Relaxed structures: SbN2F5

In SbN2F5, every Sb atom was replaced by P, As or Bi. Each began in the structure of SbN2F5, and the atoms and the lattice relaxed within its symmetry.

SbN2F5 (Immm), relaxed in HSE06+D3(BJ) (our DFT code):
{"group": "Immm", "cell": {"a": 4.048, "b": 7.762, "c": 8.894}, "sites": [["F", "2b", 0, 0.5, 0.5], ["F", "8l", 0, 0.1676, 0.1475], ["N", "4h", 0, 0.0701, 0.5], ["Sb", "2a", 0, 0, 0]]}

SbN2F5 (Immm), relaxed in PBEsol+D3 (SIESTA) (doubtful: it relaxed to a cell whose proportions differ from the given one's by over 8%):
{"group": "Immm", "cell": {"a": 4.145, "b": 7.021, "c": 8.264}, "sites": [["F", "2b", 0, 0.5, 0.5], ["F", "8l", 0, 0.1901, 0.1625], ["N", "4h", 0, 0.0805, 0.5], ["Sb", "2a", 0, 0, 0]]}

PN2F5 (Immm), unstable to distortion according to a learned potential, relaxed in rVV10 (our DFT code):
{"group": "Immm", "cell": {"a": 3.664, "b": 7.788, "c": 8.231}, "sites": [["F", "2b", 0, 0.5, 0.5], ["F", "8l", 0, 0.144, 0.1366], ["N", "4h", 0, 0.0709, 0.5], ["P", "2a", 0, 0, 0]]}

PN2F5 (Immm), unstable to distortion according to a learned potential, relaxed in HSE06+D3(BJ) (our DFT code):
{"group": "Immm", "cell": {"a": 3.565, "b": 8.21, "c": 8.477}, "sites": [["F", "2b", 0, 0.5, 0.5], ["F", "8l", 0, 0.1339, 0.1299], ["N", "4h", 0, 0.0663, 0.5], ["P", "2a", 0, 0, 0]]}

AsN2F5 (Immm), unstable to distortion according to a learned potential, relaxed in rVV10 (our DFT code):
{"group": "Immm", "cell": {"a": 3.879, "b": 7.691, "c": 8.431}, "sites": [["As", "2a", 0, 0, 0], ["F", "2b", 0, 0.5, 0.5], ["F", "8l", 0, 0.1589, 0.1458], ["N", "4h", 0, 0.0718, 0.5]]}

AsN2F5 (Immm), unstable to distortion according to a learned potential, relaxed in HSE06+D3(BJ) (our DFT code):
{"group": "Immm", "cell": {"a": 3.77, "b": 8.094, "c": 8.642}, "sites": [["As", "2a", 0, 0, 0], ["F", "2b", 0, 0.5, 0.5], ["F", "8l", 0, 0.1471, 0.1383], ["N", "4h", 0, 0.0672, 0.5]]}

BiN2F5 (Immm), relaxed in rVV10 (our DFT code):
{"group": "Immm", "cell": {"a": 4.36, "b": 7.309, "c": 8.868}, "sites": [["Bi", "2a", 0, 0, 0], ["F", "2b", 0, 0.5, 0.5], ["F", "8l", 0, 0.193, 0.1608], ["N", "4h", 0, 0.0755, 0.5]]}

BiN2F5 (Immm), relaxed in HSE06+D3(BJ) (our DFT code):
{"group": "Immm", "cell": {"a": 4.26, "b": 7.604, "c": 9.025}, "sites": [["Bi", "2a", 0, 0, 0], ["F", "2b", 0, 0.5, 0.5], ["F", "8l", 0, 0.1802, 0.1534], ["N", "4h", 0, 0.0715, 0.5]]}

BiN2F5 (Immm), relaxed in PBEsol+D3 (SIESTA) (doubtful: it relaxed to a cell whose proportions differ from the given one's by over 8%):
{"group": "Immm", "cell": {"a": 4.354, "b": 6.874, "c": 8.271}, "sites": [["Bi", "2a", 0, 0, 0], ["F", "2b", 0, 0.5, 0.5], ["F", "8l", 0, 0.207, 0.1714], ["N", "4h", 0, 0.0822, 0.5]]}

BiN2F5 (Immm), held on the lattice of SbN2F5, relaxed in r2SCAN+D3(BJ) (our DFT code):
{"group": "Immm", "cell": {"a": 4.055, "b": 7.542, "c": 8.762}, "sites": [["Bi", "2a", 0, 0, 0], ["F", "2b", 0, 0.5, 0.5], ["F", "8l", 0, 0.1826, 0.1594], ["N", "4h", 0, 0.0725, 0.5]]}

BiN2F5 (Immm), held on the lattice of SbN2F5, relaxed in rVV10 (our DFT code):
{"group": "Immm", "cell": {"a": 4.141, "b": 7.443, "c": 8.744}, "sites": [["Bi", "2a", 0, 0, 0], ["F", "2b", 0, 0.5, 0.5], ["F", "8l", 0, 0.1892, 0.1629], ["N", "4h", 0, 0.0742, 0.5]]}

BiN2F5 (Immm), held on the lattice of SbN2F5, relaxed in HSE06+D3(BJ) (our DFT code):
{"group": "Immm", "cell": {"a": 4.048, "b": 7.767, "c": 8.891}, "sites": [["Bi", "2a", 0, 0, 0], ["F", "2b", 0, 0.5, 0.5], ["F", "8l", 0, 0.1763, 0.1557], ["N", "4h", 0, 0.07, 0.5]]}
